Relaxed structures: PN2F5

Hydrostatic pressure was applied to PN2F5. The atoms and the lattice relaxed at each pressure.

PN2F5 (P1), relaxed in vdW-DF2 (SIESTA):
8
Lattice="4.5341 -0.5728 -0.3374 0.8458 5.3286 -0.3327 1.4019 0.3809 4.5952" pbc="T T T"
P 0.046 0.009 0.053
F 1.577 0.009 0.532
F 4.112 -0.247 1.258
N 2.345 2.673 1.389
N 3.206 2.55 2.124
F 2.806 5.362 2.8
F 5.347 1.195 3.8
F 5.907 3.827 3.967

PN2F5 (P1), at 1.5 GPa, relaxed in rVV10 (our DFT code) (doubtful):
8
Lattice="4.4552 -0.6192 -0.3087 0.7559 5.2586 -0.4578 1.3829 0.2454 4.5591" pbc="T T T"
P 0.037 0.007 0.046
F 1.523 -0.133 0.523
F 4.038 -0.407 1.266
N 2.279 2.538 1.362
N 3.147 2.48 2.041
F 1.918 0.039 3.095
F 5.706 3.634 3.719
F 5.296 1.037 3.918

PN2F5 (P1), at 1.5 GPa, relaxed in vdW-DF2 (SIESTA):
8
Lattice="4.4055 -0.6598 -0.3272 0.6941 5.2282 -0.5029 1.3352 0.1911 4.5083" pbc="T T T"
F 2.247 5.032 0.043
P 0.045 0.006 0.053
F 3.987 -0.46 1.288
N 2.166 2.479 1.281
N 3.063 2.439 1.981
F 1.911 0.011 3.028
F 5.513 3.503 3.569
F 5.204 0.982 3.863

PN2F5 (P1), at 3 GPa, relaxed in rVV10 (our DFT code) (doubtful):
8
Lattice="4.3917 -0.5268 -0.3009 0.8449 5.1183 -0.3155 1.3867 0.3742 4.4458" pbc="T T T"
P 0.046 0.007 0.048
F 1.545 0.014 0.498
F 4.003 -0.234 1.268
N 2.274 2.573 1.385
N 3.144 2.477 2.056
F 2.771 5.167 2.692
F 5.191 1.198 3.717
F 5.768 3.691 3.857
